Relaxed structures: Sc3Ir2In3

One point defect at a time was put into Sc3Ir2In3: Sc vacancy; In vacancy; Sc-on-Ir antisite. The perfect cell has 24 atoms. Its lattice was held, and the atoms relaxed.

Sc3Ir2In3 (P-62m), relaxed in PBEsol:
{"group": "P-62m", "cell": {"a": 7.396, "c": 3.259}, "sites": [["In", "3g", 0, 0.2361, 0.5], ["Ir", "2d", "1/3", "2/3", 0.5], ["Sc", "3f", 0, 0.5795, 0]]}

A neutral Sc vacancy in Sc3Ir2In3 (P-62m), 24-atom cell, relaxed in r2SCAN:
{"group": "Amm2", "cell": {"a": 9.874, "b": 12.905, "c": 7.451}, "sites": [["In", "2b", 0.5, 0, 0.762], ["In", "4c", 0.1536, 0, 0.7456], ["In", "4e", 0.5, 0.118, 0.1156], ["In", "8f", 0.1621, 0.1166, 0.1227], ["Ir", "4e", 0.5, 0.1642, 0.5012], ["Ir", "8f", 0.1667, 0.169, 0.5039], ["Sc", "4c", 0.3301, 0, 0.416], ["Sc", "4d", 0, 0.2117, 0.796], ["Sc", "8f", 0.3319, 0.2126, 0.7903]]}

A neutral Sc vacancy in Sc3Ir2In3 (P-62m), 24-atom cell, relaxed in PBEsol:
{"group": "Amm2", "cell": {"a": 9.777, "b": 12.81, "c": 7.396}, "sites": [["In", "2b", 0.5, 0, 0.2379], ["In", "4c", 0.1545, 0, 0.2532], ["In", "4e", 0.5, 0.1182, 0.8836], ["In", "8f", 0.1622, 0.1168, 0.877], ["Ir", "4e", 0.5, 0.1645, 0.4993], ["Ir", "8f", 0.1656, 0.1688, 0.4971], ["Sc", "4c", 0.3299, 0, 0.5839], ["Sc", "4d", 0, 0.2109, 0.2042], ["Sc", "8f", 0.3317, 0.2117, 0.2096]]}

A neutral In vacancy in Sc3Ir2In3 (P-62m), 24-atom cell, relaxed in r2SCAN:
{"group": "Amm2", "cell": {"a": 9.874, "b": 12.905, "c": 7.451}, "sites": [["In", "4c", 0.157, 0, 0.7647], ["In", "4e", 0.5, 0.1138, 0.1161], ["In", "8f", 0.1687, 0.1172, 0.117], ["Ir", "4e", 0.5, 0.1726, 0.4958], ["Ir", "8f", 0.1699, 0.1658, 0.5011], ["Sc", "2a", 0, 0, 0.4189], ["Sc", "4c", 0.3384, 0, 0.4299], ["Sc", "4d", 0, 0.2124, 0.787], ["Sc", "8f", 0.3326, 0.2104, 0.7893]]}

A neutral In vacancy in Sc3Ir2In3 (P-62m), 24-atom cell, relaxed in PBEsol:
{"group": "Amm2", "cell": {"a": 9.777, "b": 12.81, "c": 7.396}, "sites": [["In", "4c", 0.3415, 0, 0.2353], ["In", "4d", 0, 0.1138, 0.8843], ["In", "8f", 0.3316, 0.1175, 0.8822], ["Ir", "4d", 0, 0.1722, 0.5047], ["Ir", "8f", 0.3303, 0.166, 0.4991], ["Sc", "2b", 0.5, 0, 0.5815], ["Sc", "4c", 0.1618, 0, 0.571], ["Sc", "4e", 0.5, 0.2116, 0.2122], ["Sc", "8f", 0.1668, 0.2094, 0.2108]]}

A neutral Sc-on-Ir antisite in Sc3Ir2In3 (P-62m), 24-atom cell, relaxed in r2SCAN:
{"group": "P3", "cell": {"a": 7.451, "c": 9.874}, "sites": [["In", "3d", 0.0991, 0.4315, 0.5031], ["In", "3d", 0.1031, 0.4248, 0.833], ["In", "3d", 0.1043, 0.4313, 0.1719], ["Ir", "1a", 0, 0, 0.4956], ["Ir", "1a", 0, 0, 0.8614], ["Ir", "1c", "2/3", "1/3", 0.1781], ["Ir", "1c", "2/3", "1/3", 0.507], ["Ir", "1c", "2/3", "1/3", 0.8109], ["Sc", "1a", 0, 0, 0.1214], ["Sc", "3d", 0.3188, 0.2376, 0.6656], ["Sc", "3d", 0.347, 0.256, 0.3445], ["Sc", "3d", 0.3859, 0.2802, 0.9887]]}

A neutral Sc-on-Ir antisite in Sc3Ir2In3 (P-62m), 24-atom cell, relaxed in PBEsol:
{"group": "P3", "cell": {"a": 7.396, "c": 9.777}, "sites": [["In", "3d", 0.0985, 0.4316, 0.5031], ["In", "3d", 0.1027, 0.4253, 0.8331], ["In", "3d", 0.1036, 0.4315, 0.1715], ["Ir", "1a", 0, 0, 0.4958], ["Ir", "1a", 0, 0, 0.8599], ["Ir", "1c", "2/3", "1/3", 0.1785], ["Ir", "1c", "2/3", "1/3", 0.5066], ["Ir", "1c", "2/3", "1/3", 0.8109], ["Sc", "1a", 0, 0, 0.1229], ["Sc", "3d", 0.3184, 0.2384, 0.6658], ["Sc", "3d", 0.3456, 0.2562, 0.3437], ["Sc", "3d", 0.3844, 0.2797, 0.9894]]}
